Relaxed structures: MgLaIr2Ge2

In MgLaIr2Ge2, one La atom in 6 was replaced by Ca, Zr or Ba. All runs used one cell of 36 atoms, in which the atoms and the lattice relaxed.

MgLaIr2Ge2 (P-3m1), relaxed in r2SCAN:
{"group": "P-3m1", "cell": {"a": 4.316, "c": 7.01}, "sites": [["Ge", "2d", "1/3", "2/3", 0.7206], ["Ir", "2d", "1/3", "2/3", 0.3592], ["La", "1a", 0, 0, 0], ["Mg", "1b", 0, 0, 0.5]]}

MgLaIr2Ge2 (P-3m1), relaxed in PBEsol:
{"group": "P-3m1", "cell": {"a": 4.305, "c": 6.886}, "sites": [["Ge", "2d", "1/3", "2/3", 0.725], ["Ir", "2d", "1/3", "2/3", 0.3572], ["La", "1a", 0, 0, 0], ["Mg", "1b", 0, 0, 0.5]]}

MgLaIr2Ge2 (P-3m1), relaxed in HSE06:
{"group": "P-3m1", "cell": {"a": 4.307, "c": 6.982}, "sites": [["Ge", "2d", "1/3", "2/3", 0.7211], ["Ir", "2d", "1/3", "2/3", 0.361], ["La", "1a", 0, 0, 0], ["Mg", "1b", 0, 0, 0.5]]}

MgLaIr2Ge2 (P-3m1), relaxed in HSEsol:
{"group": "P-3m1", "cell": {"a": 4.275, "c": 6.923}, "sites": [["Ge", "2d", "1/3", "2/3", 0.7222], ["Ir", "2d", "1/3", "2/3", 0.3607], ["La", "1a", 0, 0, 0], ["Mg", "1b", 0, 0, 0.5]]}

Ca substituting for La in MgLaIr2Ge2 (P-3m1), 1 in 6, relaxed in r2SCAN:
{"group": "P-31m", "cell": {"a": 7.469, "c": 13.975}, "sites": [["Ca", "1a", 0, 0, 0], ["Ge", "6k", 0, 0.3296, 0.8612], ["Ge", "6k", 0, 0.3329, 0.3599], ["Ir", "6k", 0, 0.3333, 0.6804], ["Ir", "6k", 0, 0.3342, 0.1788], ["La", "1b", 0, 0, 0.5], ["La", "2c", "1/3", "2/3", 0], ["La", "2d", "1/3", "2/3", 0.5], ["Mg", "2e", 0, 0, 0.2476], ["Mg", "4h", "1/3", "2/3", 0.2496]]}

Ca substituting for La in MgLaIr2Ge2 (P-3m1), 1 in 6, relaxed in PBEsol:
{"group": "P-31m", "cell": {"a": 7.448, "c": 13.736}, "sites": [["Ca", "1a", 0, 0, 0], ["Ge", "6k", 0, 0.3299, 0.8635], ["Ge", "6k", 0, 0.333, 0.362], ["Ir", "6k", 0, 0.3333, 0.6793], ["Ir", "6k", 0, 0.334, 0.1777], ["La", "1b", 0, 0, 0.5], ["La", "2c", "1/3", "2/3", 0], ["La", "2d", "1/3", "2/3", 0.5], ["Mg", "2e", 0, 0, 0.2478], ["Mg", "4h", "1/3", "2/3", 0.2496]]}

Ca substituting for La in MgLaIr2Ge2 (P-3m1), 1 in 6, relaxed in HSE06:
{"group": "P-31m", "cell": {"a": 7.453, "c": 13.923}, "sites": [["Ca", "1a", 0, 0, 0], ["Ge", "6k", 0, 0.3298, 0.8614], ["Ge", "6k", 0, 0.333, 0.3602], ["Ir", "6k", 0, 0.3332, 0.6811], ["Ir", "6k", 0, 0.334, 0.1799], ["La", "1b", 0, 0, 0.5], ["La", "2c", "1/3", "2/3", 0], ["La", "2d", "1/3", "2/3", 0.5], ["Mg", "2e", 0, 0, 0.2479], ["Mg", "4h", "1/3", "2/3", 0.2496]]}

Ca substituting for La in MgLaIr2Ge2 (P-3m1), 1 in 6, relaxed in HSEsol:
{"group": "P-31m", "cell": {"a": 7.4, "c": 13.802}, "sites": [["Ca", "1a", 0, 0, 0], ["Ge", "6k", 0, 0.3297, 0.862], ["Ge", "6k", 0, 0.3331, 0.3606], ["Ir", "6k", 0, 0.3332, 0.681], ["Ir", "6k", 0, 0.3341, 0.1795], ["La", "1b", 0, 0, 0.5], ["La", "2c", "1/3", "2/3", 0], ["La", "2d", "1/3", "2/3", 0.5], ["Mg", "2e", 0, 0, 0.2478], ["Mg", "4h", "1/3", "2/3", 0.2495]]}

Zr substituting for La in MgLaIr2Ge2 (P-3m1), 1 in 6, relaxed in r2SCAN:
{"group": "P-31m", "cell": {"a": 7.471, "c": 13.842}, "sites": [["Ge", "6k", 0, 0.3341, 0.3431], ["Ge", "6k", 0, 0.3355, 0.8538], ["Ir", "6k", 0, 0.3246, 0.1452], ["Ir", "6k", 0, 0.3326, 0.6556], ["La", "1b", 0, 0, 0.5], ["La", "2c", "1/3", "2/3", 0], ["La", "2d", "1/3", "2/3", 0.5], ["Mg", "2e", 0, 0, 0.2453], ["Mg", "4h", "1/3", "2/3", 0.2461], ["Zr", "1a", 0, 0, 0]]}

Zr substituting for La in MgLaIr2Ge2 (P-3m1), 1 in 6, relaxed in PBEsol:
{"group": "P-31m", "cell": {"a": 7.487, "c": 13.447}, "sites": [["Ge", "6k", 0, 0.3308, 0.8574], ["Ge", "6k", 0, 0.3347, 0.3445], ["Ir", "6k", 0, 0.3304, 0.1456], ["Ir", "6k", 0, 0.3316, 0.6561], ["La", "1b", 0, 0, 0.5], ["La", "2c", "1/3", "2/3", 0], ["La", "2d", "1/3", "2/3", 0.5], ["Mg", "2e", 0, 0, 0.2445], ["Mg", "4h", "1/3", "2/3", 0.2461], ["Zr", "1a", 0, 0, 0]]}

Zr substituting for La in MgLaIr2Ge2 (P-3m1), 1 in 6, relaxed in HSE06:
{"group": "P-31m", "cell": {"a": 7.468, "c": 13.755}, "sites": [["Ge", "6k", 0, 0.3344, 0.3428], ["Ge", "6k", 0, 0.337, 0.8536], ["Ir", "6k", 0, 0.3227, 0.1446], ["Ir", "6k", 0, 0.3326, 0.6558], ["La", "1b", 0, 0, 0.5], ["La", "2c", "1/3", "2/3", 0], ["La", "2d", "1/3", "2/3", 0.5], ["Mg", "2e", 0, 0, 0.2456], ["Mg", "4h", "1/3", "2/3", 0.2458], ["Zr", "1a", 0, 0, 0]]}

Zr substituting for La in MgLaIr2Ge2 (P-3m1), 1 in 6, relaxed in HSEsol:
{"group": "P-31m", "cell": {"a": 7.429, "c": 13.581}, "sites": [["Ge", "6k", 0, 0.3349, 0.3428], ["Ge", "6k", 0, 0.3357, 0.8543], ["Ir", "6k", 0, 0.3243, 0.1449], ["Ir", "6k", 0, 0.3318, 0.656], ["La", "1b", 0, 0, 0.5], ["La", "2c", "1/3", "2/3", 0], ["La", "2d", "1/3", "2/3", 0.5], ["Mg", "2e", 0, 0, 0.2453], ["Mg", "4h", "1/3", "2/3", 0.2458], ["Zr", "1a", 0, 0, 0]]}

Ba substituting for La in MgLaIr2Ge2 (P-3m1), 1 in 6, relaxed in r2SCAN:
{"group": "P-31m", "cell": {"a": 7.484, "c": 14.197}, "sites": [["Ba", "1a", 0, 0, 0], ["Ge", "6k", 0, 0.3335, 0.3621], ["Ge", "6k", 0, 0.3363, 0.8553], ["Ir", "6k", 0, 0.3328, 0.677], ["Ir", "6k", 0, 0.3335, 0.1847], ["La", "1b", 0, 0, 0.5], ["La", "2c", "1/3", "2/3", 0], ["La", "2d", "1/3", "2/3", 0.5], ["Mg", "2e", 0, 0, 0.2517], ["Mg", "4h", "1/3", "2/3", 0.2526]]}

Ba substituting for La in MgLaIr2Ge2 (P-3m1), 1 in 6, relaxed in PBEsol:
{"group": "P-31m", "cell": {"a": 7.461, "c": 13.952}, "sites": [["Ba", "1a", 0, 0, 0], ["Ge", "6k", 0, 0.3337, 0.3644], ["Ge", "6k", 0, 0.336, 0.8575], ["Ir", "6k", 0, 0.3327, 0.6759], ["Ir", "6k", 0, 0.3336, 0.1836], ["La", "1b", 0, 0, 0.5], ["La", "2c", "1/3", "2/3", 0], ["La", "2d", "1/3", "2/3", 0.5], ["Mg", "2e", 0, 0, 0.2519], ["Mg", "4h", "1/3", "2/3", 0.2525]]}

Ba substituting for La in MgLaIr2Ge2 (P-3m1), 1 in 6, relaxed in HSE06:
{"group": "P-31m", "cell": {"a": 7.47, "c": 14.134}, "sites": [["Ba", "1a", 0, 0, 0], ["Ge", "6k", 0, 0.3336, 0.3624], ["Ge", "6k", 0, 0.3359, 0.8555], ["Ir", "6k", 0, 0.3329, 0.6777], ["Ir", "6k", 0, 0.3337, 0.1856], ["La", "1b", 0, 0, 0.5], ["La", "2c", "1/3", "2/3", 0], ["La", "2d", "1/3", "2/3", 0.5], ["Mg", "2e", 0, 0, 0.2515], ["Mg", "4h", "1/3", "2/3", 0.2526]]}

Ba substituting for La in MgLaIr2Ge2 (P-3m1), 1 in 6, relaxed in HSEsol:
{"group": "P-31m", "cell": {"a": 7.416, "c": 14.013}, "sites": [["Ba", "1a", 0, 0, 0], ["Ge", "6k", 0, 0.3335, 0.3629], ["Ge", "6k", 0, 0.3366, 0.8562], ["Ir", "6k", 0, 0.3328, 0.1854], ["Ir", "6k", 0, 0.3329, 0.6778], ["La", "1b", 0, 0, 0.5], ["La", "2c", "1/3", "2/3", 0], ["La", "2d", "1/3", "2/3", 0.5], ["Mg", "2e", 0, 0, 0.2514], ["Mg", "4h", "1/3", "2/3", 0.2525]]}
